Relaxed structures: Ca3AuSn2

In Ca3AuSn2, every Au atom was replaced by Cu, Zn or Ag. Each began in the structure of Ca3AuSn2, and the atoms and the lattice relaxed within its symmetry.

Ca3AuSn2 (P4/mmm), relaxed in PBEsol (our DFT code):
{"group": "P4/mmm", "cell": {"a": 3.514, "c": 12.444}, "sites": [["Au", "1d", 0.5, 0.5, 0.5], ["Ca", "1a", 0, 0, 0], ["Ca", "2g", 0, 0, 0.3546], ["Sn", "2h", 0.5, 0.5, 0.1781]]}

Ca3AuSn2 (P4/mmm), relaxed in BEEF-vdW (VASP):
{"group": "P4/mmm", "cell": {"a": 3.658, "c": 12.504}, "sites": [["Au", "1d", 0.5, 0.5, 0.5], ["Ca", "1a", 0, 0, 0], ["Ca", "2g", 0, 0, 0.3504], ["Sn", "2h", 0.5, 0.5, 0.1772]]}

Ca3AuSn2 (P4/mmm), relaxed in r2SCAN+SOC (our DFT code):
{"group": "P4/mmm", "cell": {"a": 3.576, "c": 12.393}, "sites": [["Au", "1d", 0.5, 0.5, 0.5], ["Ca", "1a", 0, 0, 0], ["Ca", "2g", 0, 0, 0.3543], ["Sn", "2h", 0.5, 0.5, 0.1785]]}

Ca3AuSn2 (P4/mmm), relaxed in HSE06 (our DFT code):
{"group": "P4/mmm", "cell": {"a": 3.591, "c": 12.49}, "sites": [["Au", "1d", 0.5, 0.5, 0.5], ["Ca", "1a", 0, 0, 0], ["Ca", "2g", 0, 0, 0.3518], ["Sn", "2h", 0.5, 0.5, 0.1779]]}

Ca3CuSn2 (P4/mmm), relaxed in PBEsol (our DFT code):
{"group": "P4/mmm", "cell": {"a": 3.477, "c": 12.405}, "sites": [["Ca", "1a", 0, 0, 0], ["Ca", "2g", 0, 0, 0.3586], ["Cu", "1d", 0.5, 0.5, 0.5], ["Sn", "2h", 0.5, 0.5, 0.1807]]}

Ca3CuSn2 (P4/mmm), relaxed in BEEF-vdW (VASP):
{"group": "P4/mmm", "cell": {"a": 3.62, "c": 12.455}, "sites": [["Ca", "1a", 0, 0, 0], ["Ca", "2g", 0, 0, 0.3547], ["Cu", "1d", 0.5, 0.5, 0.5], ["Sn", "2h", 0.5, 0.5, 0.1797]]}

Ca3CuSn2 (P4/mmm), relaxed in r2SCAN+SOC (our DFT code):
{"group": "P4/mmm", "cell": {"a": 3.557, "c": 12.3}, "sites": [["Ca", "1a", 0, 0, 0], ["Ca", "2g", 0, 0, 0.3564], ["Cu", "1d", 0.5, 0.5, 0.5], ["Sn", "2h", 0.5, 0.5, 0.1808]]}

Ca3CuSn2 (P4/mmm), relaxed in HSE06 (our DFT code):
{"group": "P4/mmm", "cell": {"a": 3.586, "c": 12.369}, "sites": [["Ca", "1a", 0, 0, 0], ["Ca", "2g", 0, 0, 0.3519], ["Cu", "1d", 0.5, 0.5, 0.5], ["Sn", "2h", 0.5, 0.5, 0.1795]]}

Ca3ZnSn2 (P4/mmm), relaxed in PBEsol (our DFT code):
{"group": "P4/mmm", "cell": {"a": 3.642, "c": 11.727}, "sites": [["Ca", "1a", 0, 0, 0], ["Ca", "2g", 0, 0, 0.3482], ["Sn", "2h", 0.5, 0.5, 0.1793], ["Zn", "1d", 0.5, 0.5, 0.5]]}

Ca3ZnSn2 (P4/mmm), relaxed in BEEF-vdW (VASP):
{"group": "P4/mmm", "cell": {"a": 3.745, "c": 12.023}, "sites": [["Ca", "1a", 0, 0, 0], ["Ca", "2g", 0, 0, 0.3466], ["Sn", "2h", 0.5, 0.5, 0.1787], ["Zn", "1d", 0.5, 0.5, 0.5]]}

Ca3ZnSn2 (P4/mmm), relaxed in r2SCAN+SOC (our DFT code):
{"group": "P4/mmm", "cell": {"a": 3.684, "c": 11.866}, "sites": [["Ca", "1a", 0, 0, 0], ["Ca", "2g", 0, 0, 0.3478], ["Sn", "2h", 0.5, 0.5, 0.1799], ["Zn", "1d", 0.5, 0.5, 0.5]]}

Ca3ZnSn2 (P4/mmm), relaxed in HSE06 (our DFT code):
{"group": "P4/mmm", "cell": {"a": 3.679, "c": 12.079}, "sites": [["Ca", "1a", 0, 0, 0], ["Ca", "2g", 0, 0, 0.3498], ["Sn", "2h", 0.5, 0.5, 0.18], ["Zn", "1d", 0.5, 0.5, 0.5]]}

Ca3AgSn2 (P4/mmm), relaxed in PBEsol (our DFT code):
{"group": "P4/mmm", "cell": {"a": 3.577, "c": 12.222}, "sites": [["Ag", "1d", 0.5, 0.5, 0.5], ["Ca", "1a", 0, 0, 0], ["Ca", "2g", 0, 0, 0.3461], ["Sn", "2h", 0.5, 0.5, 0.1765]]}

Ca3AgSn2 (P4/mmm), relaxed in BEEF-vdW (VASP):
{"group": "P4/mmm", "cell": {"a": 3.697, "c": 12.47}, "sites": [["Ag", "1d", 0.5, 0.5, 0.5], ["Ca", "1a", 0, 0, 0], ["Ca", "2g", 0, 0, 0.342], ["Sn", "2h", 0.5, 0.5, 0.1753]]}

Ca3AgSn2 (P4/mmm), relaxed in r2SCAN+SOC (our DFT code):
{"group": "P4/mmm", "cell": {"a": 3.626, "c": 12.322}, "sites": [["Ag", "1d", 0.5, 0.5, 0.5], ["Ca", "1a", 0, 0, 0], ["Ca", "2g", 0, 0, 0.3446], ["Sn", "2h", 0.5, 0.5, 0.1768]]}

Ca3AgSn2 (P4/mmm), relaxed in HSE06 (our DFT code):
{"group": "P4/mmm", "cell": {"a": 3.634, "c": 12.472}, "sites": [["Ag", "1d", 0.5, 0.5, 0.5], ["Ca", "1a", 0, 0, 0], ["Ca", "2g", 0, 0, 0.3434], ["Sn", "2h", 0.5, 0.5, 0.1758]]}
